Relaxed structures: TiN

In TiN, a fraction x of the Ti atoms was replaced by Hf. Every composition used one cell of 8 atoms with 4 of these sites, and the atoms and the lattice relaxed.

HfTi3N4 (Pm-3m), relaxed in PBEsol (VASP):
{"group": "Pm-3m", "cell": {"a": 4.296}, "sites": [["Hf", "1a", 0, 0, 0], ["N", "1b", 0.5, 0.5, 0.5], ["N", "3d", 0, 0, 0.5], ["Ti", "3c", 0, 0.5, 0.5]]}

HfTiN2 (P4/mmm), relaxed in PBEsol (VASP):
{"group": "P4/mmm", "cell": {"a": 3.093, "c": 4.367}, "sites": [["Hf", "1a", 0, 0, 0], ["N", "1b", 0, 0, 0.5], ["N", "1c", 0.5, 0.5, 0], ["Ti", "1d", 0.5, 0.5, 0.5]]}

Hf3TiN4 (Pm-3m), relaxed in PBEsol (VASP):
{"group": "Pm-3m", "cell": {"a": 4.436}, "sites": [["Hf", "3d", 0, 0, 0.5], ["N", "1a", 0, 0, 0], ["N", "3c", 0, 0.5, 0.5], ["Ti", "1b", 0.5, 0.5, 0.5]]}
